Relaxed structures: Zn4AlGaO7

Biaxial strain was applied to Zn4AlGaO7 in the (0001) plane. Positive strain is tensile. The atoms and the rest of the lattice relaxed, so that the only stress is the imposed one.

Zn4AlGaO7 (P63/mmc), relaxed in r2SCAN (VASP):
{"group": "P6_3/mmc", "cell": {"a": 3.165, "c": 33.006}, "sites": [["Al", "2a", 0, 0, 0], ["Ga", "2c", "1/3", "2/3", 0.25], ["O", "2b", 0, 0, 0.25], ["O", "4e", 0, 0, 0.1082], ["O", "4f", "1/3", "2/3", 0.0271], ["O", "4f", "1/3", "2/3", 0.1892], ["Zn", "4e", 0, 0, 0.168], ["Zn", "4f", "1/3", "2/3", 0.0869]]}

Zn4AlGaO7 (P63/mmc), -3% biaxial strain in the (0001) plane, relaxed in r2SCAN (VASP):
{"group": "P6_3/mmc", "cell": {"a": 3.07, "c": 33.719}, "sites": [["Al", "2a", 0, 0, 0], ["Ga", "2c", "1/3", "2/3", 0.25], ["O", "2b", 0, 0, 0.25], ["O", "4e", 0, 0, 0.1086], ["O", "4f", "1/3", "2/3", 0.0272], ["O", "4f", "1/3", "2/3", 0.1897], ["Zn", "4e", 0, 0, 0.1669], ["Zn", "4f", "1/3", "2/3", 0.0858]]}

Zn4AlGaO7 (P63/mmc), -3% biaxial strain in the (0001) plane, relaxed in PBEsol (VASP):
{"group": "P6_3/mmc", "cell": {"a": 3.072, "c": 33.719}, "sites": [["Al", "2a", 0, 0, 0], ["Ga", "2c", "1/3", "2/3", 0.25], ["O", "2b", 0, 0, 0.25], ["O", "4e", 0, 0, 0.1085], ["O", "4f", "1/3", "2/3", 0.0272], ["O", "4f", "1/3", "2/3", 0.1896], ["Zn", "4e", 0, 0, 0.1667], ["Zn", "4f", "1/3", "2/3", 0.0857]]}

Zn4AlGaO7 (P63/mmc), -1.5% biaxial strain in the (0001) plane, relaxed in r2SCAN (VASP):
{"group": "P6_3/mmc", "cell": {"a": 3.118, "c": 33.368}, "sites": [["Al", "2a", 0, 0, 0], ["Ga", "2c", "1/3", "2/3", 0.25], ["O", "2b", 0, 0, 0.25], ["O", "4e", 0, 0, 0.1083], ["O", "4f", "1/3", "2/3", 0.0271], ["O", "4f", "1/3", "2/3", 0.1894], ["Zn", "4e", 0, 0, 0.1674], ["Zn", "4f", "1/3", "2/3", 0.0863]]}

Zn4AlGaO7 (P63/mmc), -1.5% biaxial strain in the (0001) plane, relaxed in PBEsol (VASP):
{"group": "P6_3/mmc", "cell": {"a": 3.119, "c": 33.347}, "sites": [["Al", "2a", 0, 0, 0], ["Ga", "2c", "1/3", "2/3", 0.25], ["O", "2b", 0, 0, 0.25], ["O", "4e", 0, 0, 0.1083], ["O", "4f", "1/3", "2/3", 0.0272], ["O", "4f", "1/3", "2/3", 0.1893], ["Zn", "4e", 0, 0, 0.1673], ["Zn", "4f", "1/3", "2/3", 0.0863]]}

Zn4AlGaO7 (P63/mmc), +1.5% biaxial strain in the (0001) plane, relaxed in r2SCAN (VASP):
{"group": "P6_3/mmc", "cell": {"a": 3.213, "c": 32.645}, "sites": [["Al", "2a", 0, 0, 0], ["Ga", "2c", "1/3", "2/3", 0.25], ["O", "2b", 0, 0, 0.25], ["O", "4e", 0, 0, 0.1081], ["O", "4f", "1/3", "2/3", 0.0271], ["O", "4f", "1/3", "2/3", 0.1889], ["Zn", "4e", 0, 0, 0.1685], ["Zn", "4f", "1/3", "2/3", 0.0876]]}

Zn4AlGaO7 (P63/mmc), +1.5% biaxial strain in the (0001) plane, relaxed in PBEsol (VASP):
{"group": "P6_3/mmc", "cell": {"a": 3.214, "c": 32.598}, "sites": [["Al", "2a", 0, 0, 0], ["Ga", "2c", "1/3", "2/3", 0.25], ["O", "2b", 0, 0, 0.25], ["O", "4e", 0, 0, 0.1079], ["O", "4f", "1/3", "2/3", 0.027], ["O", "4f", "1/3", "2/3", 0.1887], ["Zn", "4e", 0, 0, 0.1683], ["Zn", "4f", "1/3", "2/3", 0.0875]]}

Zn4AlGaO7 (P63/mmc), +3% biaxial strain in the (0001) plane, relaxed in r2SCAN (VASP):
{"group": "P6_3/mmc", "cell": {"a": 3.26, "c": 32.272}, "sites": [["Al", "2a", 0, 0, 0], ["Ga", "2c", "1/3", "2/3", 0.25], ["O", "2b", 0, 0, 0.25], ["O", "4e", 0, 0, 0.1077], ["O", "4f", "1/3", "2/3", 0.027], ["O", "4f", "1/3", "2/3", 0.1885], ["Zn", "4e", 0, 0, 0.1688], ["Zn", "4f", "1/3", "2/3", 0.0881]]}

Zn4AlGaO7 (P63/mmc), +3% biaxial strain in the (0001) plane, relaxed in PBEsol (VASP):
{"group": "P6_3/mmc", "cell": {"a": 3.262, "c": 32.221}, "sites": [["Al", "2a", 0, 0, 0], ["Ga", "2c", "1/3", "2/3", 0.25], ["O", "2b", 0, 0, 0.25], ["O", "4e", 0, 0, 0.1077], ["O", "4f", "1/3", "2/3", 0.0269], ["O", "4f", "1/3", "2/3", 0.1884], ["Zn", "4e", 0, 0, 0.1689], ["Zn", "4f", "1/3", "2/3", 0.0881]]}

Zn4AlGaO7 (P63/mmc), +3% biaxial strain in the (0001) plane, other dimensions held, relaxed in r2SCAN (VASP):
{"group": "P6_3/mmc", "cell": {"a": 3.26, "c": 33.006}, "sites": [["Al", "2a", 0, 0, 0], ["Ga", "2c", "1/3", "2/3", 0.25], ["O", "2b", 0, 0, 0.25], ["O", "4e", 0, 0, 0.1081], ["O", "4f", "1/3", "2/3", 0.027], ["O", "4f", "1/3", "2/3", 0.1889], ["Zn", "4e", 0, 0, 0.1687], ["Zn", "4f", "1/3", "2/3", 0.0877]]}

Zn4AlGaO7 (P63/mmc), +3% biaxial strain in the (0001) plane, other dimensions held, relaxed in PBEsol (VASP):
{"group": "P6_3/mmc", "cell": {"a": 3.262, "c": 32.975}, "sites": [["Al", "2a", 0, 0, 0], ["Ga", "2c", "1/3", "2/3", 0.25], ["O", "2b", 0, 0, 0.25], ["O", "4e", 0, 0, 0.108], ["O", "4f", "1/3", "2/3", 0.027], ["O", "4f", "1/3", "2/3", 0.1888], ["Zn", "4e", 0, 0, 0.1687], ["Zn", "4f", "1/3", "2/3", 0.0877]]}
